Relaxed structures: Sr2Mg2SiGe

In Sr2Mg2SiGe, one Mg atom in 8 was replaced by Zn or Pb. All runs used one cell of 24 atoms, in which the atoms and the lattice relaxed.

Sr2Mg2SiGe (P4mm), relaxed in HSE06:
{"group": "P4mm", "cell": {"a": 4.542, "c": 7.579}, "sites": [["Ge", "1a", 0, 0, 0.5595], ["Mg", "2c", 0, 0.5, 0.3386], ["Si", "1b", 0.5, 0.5, 0.1224], ["Sr", "1a", 0, 0, 0.0003], ["Sr", "1b", 0.5, 0.5, 0.6798]]}

Sr2Mg2SiGe (P4mm), relaxed in HISS:
{"group": "P4mm", "cell": {"a": 4.537, "c": 7.558}, "sites": [["Ge", "1a", 0, 0, 0.559], ["Mg", "2c", 0, 0.5, 0.3388], ["Si", "1b", 0.5, 0.5, 0.1227], ["Sr", "1a", 0, 0, 0.0007], ["Sr", "1b", 0.5, 0.5, 0.6793]]}

Zn substituting for Mg in Sr2Mg2SiGe (P4mm), 1 in 8, relaxed in r2SCAN:
{"group": "Imm2", "cell": {"a": 9.032, "b": 9.051, "c": 15.047}, "sites": [["Ge", "4d", 0, 0.2499, 0.7203], ["Ge", "4d", 0, 0.2523, 0.2215], ["Mg", "2a", 0, 0, 0.3311], ["Mg", "2a", 0, 0, 0.8297], ["Mg", "2b", 0, 0.5, 0.8306], ["Mg", "8e", 0.2484, 0.2508, 0.3304], ["Si", "4c", 0.2458, 0.5, 0.4365], ["Si", "4c", 0.2499, 0, 0.4389], ["Sr", "4c", 0.2458, 0.5, 0.1621], ["Sr", "4c", 0.2488, 0.5, 0.6601], ["Sr", "4d", 0, 0.2509, 0.9994], ["Sr", "4d", 0, 0.2523, 0.499], ["Zn", "2b", 0, 0.5, 0.3331]]}

Zn substituting for Mg in Sr2Mg2SiGe (P4mm), 1 in 8, relaxed in PBEsol:
{"group": "Imm2", "cell": {"a": 8.942, "b": 8.959, "c": 14.959}, "sites": [["Ge", "4d", 0, 0.2468, 0.2203], ["Ge", "4d", 0, 0.2501, 0.7185], ["Mg", "2a", 0, 0, 0.8307], ["Mg", "2b", 0, 0.5, 0.3311], ["Mg", "2b", 0, 0.5, 0.8301], ["Mg", "8e", 0.2484, 0.2492, 0.3306], ["Si", "4c", 0.2451, 0, 0.4378], ["Si", "4c", 0.2499, 0.5, 0.4406], ["Sr", "4c", 0.2462, 0, 0.1617], ["Sr", "4c", 0.2492, 0, 0.6595], ["Sr", "4d", 0, 0.2476, 0.499], ["Sr", "4d", 0, 0.2495, 0.9998], ["Zn", "2a", 0, 0, 0.3329]]}

Zn substituting for Mg in Sr2Mg2SiGe (P4mm), 1 in 8, relaxed in HSE06:
{"group": "Imm2", "cell": {"a": 9.035, "b": 9.047, "c": 15.104}, "sites": [["Ge", "4d", 0, 0.2477, 0.2213], ["Ge", "4d", 0, 0.2501, 0.7201], ["Mg", "2a", 0, 0, 0.8307], ["Mg", "2b", 0, 0.5, 0.3311], ["Mg", "2b", 0, 0.5, 0.83], ["Mg", "8e", 0.2488, 0.2492, 0.3306], ["Si", "4c", 0.2465, 0, 0.4372], ["Si", "4c", 0.25, 0.5, 0.4391], ["Sr", "4c", 0.2466, 0, 0.1619], ["Sr", "4c", 0.2488, 0, 0.6605], ["Sr", "4d", 0, 0.2476, 0.4985], ["Sr", "4d", 0, 0.2489, 0.9991], ["Zn", "2a", 0, 0, 0.3322]]}

Zn substituting for Mg in Sr2Mg2SiGe (P4mm), 1 in 8, relaxed in HISS:
{"group": "Imm2", "cell": {"a": 9.022, "b": 9.035, "c": 15.064}, "sites": [["Ge", "4d", 0, 0.2499, 0.7203], ["Ge", "4d", 0, 0.2525, 0.2216], ["Mg", "2a", 0, 0, 0.3311], ["Mg", "2a", 0, 0, 0.8299], ["Mg", "2b", 0, 0.5, 0.8306], ["Mg", "8e", 0.2487, 0.2508, 0.3305], ["Si", "4c", 0.2462, 0.5, 0.4369], ["Si", "4c", 0.25, 0, 0.4389], ["Sr", "4c", 0.2465, 0.5, 0.1622], ["Sr", "4c", 0.2486, 0.5, 0.6608], ["Sr", "4d", 0, 0.2513, 0.9989], ["Sr", "4d", 0, 0.2524, 0.4984], ["Zn", "2b", 0, 0.5, 0.3323]]}

Pb substituting for Mg in Sr2Mg2SiGe (P4mm), 1 in 8, relaxed in r2SCAN:
{"group": "Imm2", "cell": {"a": 9.152, "b": 9.16, "c": 15.186}, "sites": [["Ge", "4d", 0, 0.2353, 0.2163], ["Ge", "4d", 0, 0.2494, 0.7203], ["Mg", "2a", 0, 0, 0.3323], ["Mg", "2a", 0, 0, 0.829], ["Mg", "2b", 0, 0.5, 0.831], ["Mg", "8e", 0.2468, 0.2536, 0.8306], ["Pb", "2b", 0, 0.5, 0.3309], ["Si", "4c", 0.238, 0, 0.942], ["Si", "4c", 0.2496, 0, 0.439], ["Sr", "4c", 0.2488, 0.5, 0.16], ["Sr", "4c", 0.2489, 0.5, 0.6591], ["Sr", "4d", 0, 0.2492, 0.0006], ["Sr", "4d", 0, 0.25, 0.5006]]}

Pb substituting for Mg in Sr2Mg2SiGe (P4mm), 1 in 8, relaxed in PBEsol:
{"group": "Imm2", "cell": {"a": 9.053, "b": 9.059, "c": 15.121}, "sites": [["Ge", "4d", 0, 0.2505, 0.7187], ["Ge", "4d", 0, 0.2638, 0.2151], ["Mg", "2a", 0, 0, 0.8311], ["Mg", "2b", 0, 0.5, 0.3331], ["Mg", "2b", 0, 0.5, 0.8286], ["Mg", "8e", 0.2471, 0.2467, 0.8308], ["Pb", "2a", 0, 0, 0.3309], ["Si", "4c", 0.2389, 0.5, 0.9432], ["Si", "4c", 0.2497, 0.5, 0.4407], ["Sr", "4c", 0.2482, 0, 0.6591], ["Sr", "4c", 0.2489, 0, 0.1592], ["Sr", "4d", 0, 0.2499, 0.5011], ["Sr", "4d", 0, 0.2503, 0.0004]]}

Pb substituting for Mg in Sr2Mg2SiGe (P4mm), 1 in 8, relaxed in HSE06:
{"group": "Imm2", "cell": {"a": 9.155, "b": 9.157, "c": 15.228}, "sites": [["Ge", "4d", 0, 0.2362, 0.2166], ["Ge", "4d", 0, 0.2495, 0.7201], ["Mg", "2a", 0, 0, 0.3325], ["Mg", "2a", 0, 0, 0.8292], ["Mg", "2b", 0, 0.5, 0.8311], ["Mg", "8e", 0.2467, 0.2536, 0.8308], ["Pb", "2b", 0, 0.5, 0.3309], ["Si", "4c", 0.2384, 0, 0.9419], ["Si", "4c", 0.2497, 0, 0.4392], ["Sr", "4c", 0.2487, 0.5, 0.6593], ["Sr", "4c", 0.2494, 0.5, 0.16], ["Sr", "4d", 0, 0.2493, 0.0002], ["Sr", "4d", 0, 0.2498, 0.5001]]}

Pb substituting for Mg in Sr2Mg2SiGe (P4mm), 1 in 8, relaxed in HISS:
{"group": "Imm2", "cell": {"a": 9.145, "b": 9.15, "c": 15.178}, "sites": [["Ge", "4d", 0, 0.2504, 0.7203], ["Ge", "4d", 0, 0.2634, 0.2169], ["Mg", "2a", 0, 0, 0.831], ["Mg", "2b", 0, 0.5, 0.3324], ["Mg", "2b", 0, 0.5, 0.8292], ["Mg", "8e", 0.2466, 0.2463, 0.8307], ["Pb", "2a", 0, 0, 0.3309], ["Si", "4c", 0.239, 0.5, 0.9415], ["Si", "4c", 0.2497, 0.5, 0.439], ["Sr", "4c", 0.2487, 0, 0.6595], ["Sr", "4c", 0.2493, 0, 0.1604], ["Sr", "4d", 0, 0.2502, 0.4999], ["Sr", "4d", 0, 0.2508, 0]]}
